Relaxed structures: Ca4BiTeSBr

In Ca4BiTeSBr, every Ca atom was replaced by Zn, Sr, Cd or Ba. Each began in the structure of Ca4BiTeSBr, and the atoms and the lattice relaxed within its symmetry.

Ca4BiTeSBr (I-4m2), relaxed in MS1 (VASP):
{"group": "I-4m2", "cell": {"a": 6.242, "c": 12.518}, "sites": [["Bi", "2a", 0, 0, 0], ["Br", "2b", 0, 0, 0.5], ["Ca", "4e", 0, 0, 0.2457], ["Ca", "4f", 0, 0.5, 0.0199], ["S", "2c", 0, 0.5, 0.25], ["Te", "2d", 0, 0.5, 0.75]]}

Ca4BiTeSBr (I-4m2), relaxed in r2SCAN+SOC (our DFT code):
{"group": "I-4m2", "cell": {"a": 6.193, "c": 12.415}, "sites": [["Bi", "2a", 0, 0, 0], ["Br", "2b", 0, 0, 0.5], ["Ca", "4e", 0, 0, 0.2453], ["Ca", "4f", 0, 0.5, 0.0195], ["S", "2c", 0, 0.5, 0.25], ["Te", "2d", 0, 0.5, 0.75]]}

Ca4BiTeSBr (I-4m2), relaxed in r2SCAN0 (VASP):
{"group": "I-4m2", "cell": {"a": 6.197, "c": 12.445}, "sites": [["Bi", "2a", 0, 0, 0], ["Br", "2b", 0, 0, 0.5], ["Ca", "4e", 0, 0, 0.2452], ["Ca", "4f", 0, 0.5, 0.0196], ["S", "2c", 0, 0.5, 0.25], ["Te", "2d", 0, 0.5, 0.75]]}

Ca4BiTeSBr (I-4m2), relaxed in HSE06 (our DFT code):
{"group": "I-4m2", "cell": {"a": 6.203, "c": 12.454}, "sites": [["Bi", "2a", 0, 0, 0], ["Br", "2b", 0, 0, 0.5], ["Ca", "4e", 0, 0, 0.2452], ["Ca", "4f", 0, 0.5, 0.0205], ["S", "2c", 0, 0.5, 0.25], ["Te", "2d", 0, 0.5, 0.75]]}

Ca4BiTeSBr (I-4m2), relaxed in rev-vdW-DF2 (CP2K):
{"group": "I-4m2", "cell": {"a": 6.206, "c": 12.416}, "sites": [["Bi", "2a", 0, 0, 0], ["Br", "2b", 0, 0, 0.5], ["Ca", "4e", 0, 0, 0.2471], ["Ca", "4f", 0, 0.5, 0.0189], ["S", "2c", 0, 0.5, 0.25], ["Te", "2d", 0, 0.5, 0.75]]}

Zn4BiTeSBr (I-4m2), unstable to distortion according to a learned potential, relaxed in PBEsol (VASP):
{"group": "I-4m2", "cell": {"a": 5.241, "c": 13.227}, "sites": [["Bi", "2a", 0, 0, 0], ["Br", "2b", 0, 0, 0.5], ["S", "2c", 0, 0.5, 0.25], ["Te", "2d", 0, 0.5, 0.75], ["Zn", "4e", 0, 0, 0.2122], ["Zn", "4f", 0, 0.5, 0.068]]}

Zn4BiTeSBr (I-4m2), unstable to distortion according to a learned potential, relaxed in rVV10 (our DFT code):
{"group": "I-4m2", "cell": {"a": 5.394, "c": 13.473}, "sites": [["Bi", "2a", 0, 0, 0], ["Br", "2b", 0, 0, 0.5], ["S", "2c", 0, 0.5, 0.25], ["Te", "2d", 0, 0.5, 0.75], ["Zn", "4e", 0, 0, 0.2144], ["Zn", "4f", 0, 0.5, 0.0669]]}

Zn4BiTeSBr (I-4m2), unstable to distortion according to a learned potential, relaxed in r2SCAN+SOC (our DFT code):
{"group": "I-4m2", "cell": {"a": 5.286, "c": 13.366}, "sites": [["Bi", "2a", 0, 0, 0], ["Br", "2b", 0, 0, 0.5], ["S", "2c", 0, 0.5, 0.25], ["Te", "2d", 0, 0.5, 0.75], ["Zn", "4e", 0, 0, 0.2109], ["Zn", "4f", 0, 0.5, 0.0683]]}

Zn4BiTeSBr (I-4m2), unstable to distortion according to a learned potential, relaxed in HSE06 (our DFT code):
{"group": "I-4m2", "cell": {"a": 5.281, "c": 13.619}, "sites": [["Bi", "2a", 0, 0, 0], ["Br", "2b", 0, 0, 0.5], ["S", "2c", 0, 0.5, 0.25], ["Te", "2d", 0, 0.5, 0.75], ["Zn", "4e", 0, 0, 0.2059], ["Zn", "4f", 0, 0.5, 0.0691]]}

Zn4BiTeSBr (I-4m2), unstable to distortion according to a learned potential, relaxed in rev-vdW-DF2 (CP2K) (doubtful: it relaxed to a cell whose proportions differ from the given one's by over 8%):
{"group": "I-4m2", "cell": {"a": 5.521, "c": 12.132}, "sites": [["Bi", "2a", 0, 0, 0], ["Br", "2b", 0, 0, 0.5], ["S", "2c", 0, 0.5, 0.25], ["Te", "2d", 0, 0.5, 0.75], ["Zn", "4e", 0, 0, 0.2416], ["Zn", "4f", 0, 0.5, 0.0495]]}

Sr4BiTeSBr (I-4m2), relaxed in r2SCAN (our DFT code):
{"group": "I-4m2", "cell": {"a": 6.53, "c": 13.073}, "sites": [["Bi", "2a", 0, 0, 0], ["Br", "2b", 0, 0, 0.5], ["S", "2c", 0, 0.5, 0.25], ["Sr", "4e", 0, 0, 0.2459], ["Sr", "4f", 0, 0.5, 0.0176], ["Te", "2d", 0, 0.5, 0.75]]}

Sr4BiTeSBr (I-4m2), relaxed in PBEsol (VASP):
{"group": "I-4m2", "cell": {"a": 6.45, "c": 12.885}, "sites": [["Bi", "2a", 0, 0, 0], ["Br", "2b", 0, 0, 0.5], ["S", "2c", 0, 0.5, 0.25], ["Sr", "4e", 0, 0, 0.2474], ["Sr", "4f", 0, 0.5, 0.0174], ["Te", "2d", 0, 0.5, 0.75]]}

Sr4BiTeSBr (I-4m2), relaxed in rVV10 (our DFT code):
{"group": "I-4m2", "cell": {"a": 6.539, "c": 13.067}, "sites": [["Bi", "2a", 0, 0, 0], ["Br", "2b", 0, 0, 0.5], ["S", "2c", 0, 0.5, 0.25], ["Sr", "4e", 0, 0, 0.2474], ["Sr", "4f", 0, 0.5, 0.018], ["Te", "2d", 0, 0.5, 0.75]]}

Sr4BiTeSBr (I-4m2), relaxed in r2SCAN+SOC (our DFT code):
{"group": "I-4m2", "cell": {"a": 6.526, "c": 13.064}, "sites": [["Bi", "2a", 0, 0, 0], ["Br", "2b", 0, 0, 0.5], ["S", "2c", 0, 0.5, 0.25], ["Sr", "4e", 0, 0, 0.2458], ["Sr", "4f", 0, 0.5, 0.0175], ["Te", "2d", 0, 0.5, 0.75]]}

Sr4BiTeSBr (I-4m2), relaxed in HSE06 (our DFT code):
{"group": "I-4m2", "cell": {"a": 6.527, "c": 13.078}, "sites": [["Bi", "2a", 0, 0, 0], ["Br", "2b", 0, 0, 0.5], ["S", "2c", 0, 0.5, 0.25], ["Sr", "4e", 0, 0, 0.2456], ["Sr", "4f", 0, 0.5, 0.0184], ["Te", "2d", 0, 0.5, 0.75]]}

Sr4BiTeSBr (I-4m2), relaxed in rev-vdW-DF2 (CP2K):
{"group": "I-4m2", "cell": {"a": 6.536, "c": 13.064}, "sites": [["Bi", "2a", 0, 0, 0], ["Br", "2b", 0, 0, 0.5], ["S", "2c", 0, 0.5, 0.25], ["Sr", "4e", 0, 0, 0.2473], ["Sr", "4f", 0, 0.5, 0.0174], ["Te", "2d", 0, 0.5, 0.75]]}

Cd4BiTeSBr (I-4m2), unstable to distortion according to a learned potential, relaxed in PBEsol (VASP):
{"group": "I-4m2", "cell": {"a": 5.881, "c": 11.737}, "sites": [["Bi", "2a", 0, 0, 0], ["Br", "2b", 0, 0, 0.5], ["Cd", "4e", 0, 0, 0.2501], ["Cd", "4f", 0, 0.5, 0.0232], ["S", "2c", 0, 0.5, 0.25], ["Te", "2d", 0, 0.5, 0.75]]}

Cd4BiTeSBr (I-4m2), unstable to distortion according to a learned potential, relaxed in rVV10 (our DFT code):
{"group": "I-4m2", "cell": {"a": 6.031, "c": 12.025}, "sites": [["Bi", "2a", 0, 0, 0], ["Br", "2b", 0, 0, 0.5], ["Cd", "4e", 0, 0, 0.2496], ["Cd", "4f", 0, 0.5, 0.0237], ["S", "2c", 0, 0.5, 0.25], ["Te", "2d", 0, 0.5, 0.75]]}

Cd4BiTeSBr (I-4m2), unstable to distortion according to a learned potential, relaxed in r2SCAN+SOC (our DFT code):
{"group": "I-4m2", "cell": {"a": 5.917, "c": 12.003}, "sites": [["Bi", "2a", 0, 0, 0], ["Br", "2b", 0, 0, 0.5], ["Cd", "4e", 0, 0, 0.247], ["Cd", "4f", 0, 0.5, 0.0267], ["S", "2c", 0, 0.5, 0.25], ["Te", "2d", 0, 0.5, 0.75]]}

Cd4BiTeSBr (I-4m2), unstable to distortion according to a learned potential, relaxed in rev-vdW-DF2 (CP2K):
{"group": "I-4m2", "cell": {"a": 6.005, "c": 11.978}, "sites": [["Bi", "2a", 0, 0, 0], ["Br", "2b", 0, 0, 0.5], ["Cd", "4e", 0, 0, 0.2502], ["Cd", "4f", 0, 0.5, 0.0237], ["S", "2c", 0, 0.5, 0.25], ["Te", "2d", 0, 0.5, 0.75]]}

Ba4BiTeSBr (I-4m2), relaxed in PBEsol (VASP):
{"group": "I-4m2", "cell": {"a": 6.778, "c": 13.511}, "sites": [["Ba", "4e", 0, 0, 0.2481], ["Ba", "4f", 0, 0.5, 0.0165], ["Bi", "2a", 0, 0, 0], ["Br", "2b", 0, 0, 0.5], ["S", "2c", 0, 0.5, 0.25], ["Te", "2d", 0, 0.5, 0.75]]}

Ba4BiTeSBr (I-4m2), relaxed in rVV10 (our DFT code):
{"group": "I-4m2", "cell": {"a": 6.883, "c": 13.721}, "sites": [["Ba", "4e", 0, 0, 0.2483], ["Ba", "4f", 0, 0.5, 0.0166], ["Bi", "2a", 0, 0, 0], ["Br", "2b", 0, 0, 0.5], ["S", "2c", 0, 0.5, 0.25], ["Te", "2d", 0, 0.5, 0.75]]}

Ba4BiTeSBr (I-4m2), relaxed in MS1 (VASP):
{"group": "I-4m2", "cell": {"a": 6.906, "c": 13.807}, "sites": [["Ba", "4e", 0, 0, 0.2451], ["Ba", "4f", 0, 0.5, 0.0177], ["Bi", "2a", 0, 0, 0], ["Br", "2b", 0, 0, 0.5], ["S", "2c", 0, 0.5, 0.25], ["Te", "2d", 0, 0.5, 0.75]]}

Ba4BiTeSBr (I-4m2), relaxed in r2SCAN+SOC (our DFT code):
{"group": "I-4m2", "cell": {"a": 6.888, "c": 13.746}, "sites": [["Ba", "4e", 0, 0, 0.2464], ["Ba", "4f", 0, 0.5, 0.0167], ["Bi", "2a", 0, 0, 0], ["Br", "2b", 0, 0, 0.5], ["S", "2c", 0, 0.5, 0.25], ["Te", "2d", 0, 0.5, 0.75]]}

Ba4BiTeSBr (I-4m2), relaxed in r2SCAN0 (VASP):
{"group": "I-4m2", "cell": {"a": 6.877, "c": 13.732}, "sites": [["Ba", "4e", 0, 0, 0.2461], ["Ba", "4f", 0, 0.5, 0.0169], ["Bi", "2a", 0, 0, 0], ["Br", "2b", 0, 0, 0.5], ["S", "2c", 0, 0.5, 0.25], ["Te", "2d", 0, 0.5, 0.75]]}

Ba4BiTeSBr (I-4m2), relaxed in HSE06 (our DFT code):
{"group": "I-4m2", "cell": {"a": 6.883, "c": 13.744}, "sites": [["Ba", "4e", 0, 0, 0.2459], ["Ba", "4f", 0, 0.5, 0.0174], ["Bi", "2a", 0, 0, 0], ["Br", "2b", 0, 0, 0.5], ["S", "2c", 0, 0.5, 0.25], ["Te", "2d", 0, 0.5, 0.75]]}

Ba4BiTeSBr (I-4m2), relaxed in rev-vdW-DF2 (CP2K):
{"group": "I-4m2", "cell": {"a": 6.908, "c": 13.78}, "sites": [["Ba", "4e", 0, 0, 0.2474], ["Ba", "4f", 0, 0.5, 0.0162], ["Bi", "2a", 0, 0, 0], ["Br", "2b", 0, 0, 0.5], ["S", "2c", 0, 0.5, 0.25], ["Te", "2d", 0, 0.5, 0.75]]}

Cd4BiTeSBr (I-4m2), held on the lattice of Ca4BiTeSBr, relaxed in r2SCAN (our DFT code):
{"group": "I-4m2", "cell": {"a": 6.197, "c": 12.424}, "sites": [["Bi", "2a", 0, 0, 0], ["Br", "2b", 0, 0, 0.5], ["Cd", "4e", 0, 0, 0.2424], ["Cd", "4f", 0, 0.5, 0.0319], ["S", "2c", 0, 0.5, 0.25], ["Te", "2d", 0, 0.5, 0.75]]}

Cd4BiTeSBr (I-4m2), held on the lattice of Ca4BiTeSBr, relaxed in PBEsol (VASP):
{"group": "I-4m2", "cell": {"a": 6.129, "c": 12.252}, "sites": [["Bi", "2a", 0, 0, 0], ["Br", "2b", 0, 0, 0.5], ["Cd", "4e", 0, 0, 0.2458], ["Cd", "4f", 0, 0.5, 0.0293], ["S", "2c", 0, 0.5, 0.25], ["Te", "2d", 0, 0.5, 0.75]]}

Cd4BiTeSBr (I-4m2), held on the lattice of Ca4BiTeSBr, relaxed in rVV10 (our DFT code):
{"group": "I-4m2", "cell": {"a": 6.213, "c": 12.434}, "sites": [["Bi", "2a", 0, 0, 0], ["Br", "2b", 0, 0, 0.5], ["Cd", "4e", 0, 0, 0.2468], ["Cd", "4f", 0, 0.5, 0.0281], ["S", "2c", 0, 0.5, 0.25], ["Te", "2d", 0, 0.5, 0.75]]}

Cd4BiTeSBr (I-4m2), held on the lattice of Ca4BiTeSBr, relaxed in r2SCAN+SOC (our DFT code):
{"group": "I-4m2", "cell": {"a": 6.193, "c": 12.415}, "sites": [["Bi", "2a", 0, 0, 0], ["Br", "2b", 0, 0, 0.5], ["Cd", "4e", 0, 0, 0.2439], ["Cd", "4f", 0, 0.5, 0.0317], ["S", "2c", 0, 0.5, 0.25], ["Te", "2d", 0, 0.5, 0.75]]}

Cd4BiTeSBr (I-4m2), held on the lattice of Ca4BiTeSBr, relaxed in HSE06 (our DFT code):
{"group": "I-4m2", "cell": {"a": 6.203, "c": 12.455}, "sites": [["Bi", "2a", 0, 0, 0], ["Br", "2b", 0, 0, 0.5], ["Cd", "4e", 0, 0, 0.2412], ["Cd", "4f", 0, 0.5, 0.0331], ["S", "2c", 0, 0.5, 0.25], ["Te", "2d", 0, 0.5, 0.75]]}

Cd4BiTeSBr (I-4m2), held on the lattice of Ca4BiTeSBr, relaxed in rev-vdW-DF2 (CP2K):
{"group": "I-4m2", "cell": {"a": 6.206, "c": 12.417}, "sites": [["Bi", "2a", 0, 0, 0], ["Br", "2b", 0, 0, 0.5], ["Cd", "4e", 0, 0, 0.2471], ["Cd", "4f", 0, 0.5, 0.0287], ["S", "2c", 0, 0.5, 0.25], ["Te", "2d", 0, 0.5, 0.75]]}
